Computed properties of WHfSi2 (Pmc21)

WHfSi2 was modelled from WTiSi2 (Pmc21; itself made from TiSi by substitution) by replacing Ti by Hf.

Method
We optimised the atoms and lattice with plane-wave PBE in our DFT code, keeping the symmetry. For comparison we relaxed it with the machine-learned potential SevenNet-0.

Computing times, on virtual CPUs of a shared Intel Xeon (Granite Rapids) server
Method | k-points | One run
PBE (our DFT code) | 10×8×6 | 3.9 min on 1 CPU
LAK (VASP) | 10×8×6 | not given
SevenNet-0 | n/a | under 1 s on 1 CPU
One run is the wall time to compute the 8-atom cell from scratch, at fixed geometry with those k-points, plus any analysis of its bands, orbitals and charges, which differs between methods.

The density of states is a broadened average over interpolated bands, and can be 20% or more from the value at the Fermi level itself.

Structure
The crystal is orthorhombic (Pmc21). Its primitive cell in fractional coordinates:
a, b, c = 4.044, 4.964, 6.262 Å; α, β, γ = 90°, 90°, 90°
Si 0 0.6214 0.5421
Si 0.5 0.8986 0.4561
Si 0.5 0.1014 0.9561
Si 0 0.3786 0.0421
Hf 0.5 0.3884 0.3254
Hf 0.5 0.6116 0.8254
W 0 0.1193 0.6764
W 0 0.8807 0.1764

Properties
Method | Formation energy (eV/atom) | Volume per atom (Å³) | Bulk modulus (GPa) | Density of states at E_F (states/eV per atom)
PBE | −0.314 | 15.71 | n/a | 0.60
SevenNet-0 | −0.503 | 15.69 | 190 | n/a

It has no band gap in PBE, and the states at the Fermi level are mainly W d and Hf d.

Stability
At 0 K, SevenNet-0 finds it unstable, with imaginary vibration in a supercell of 64 atoms (down to 37i cm⁻¹).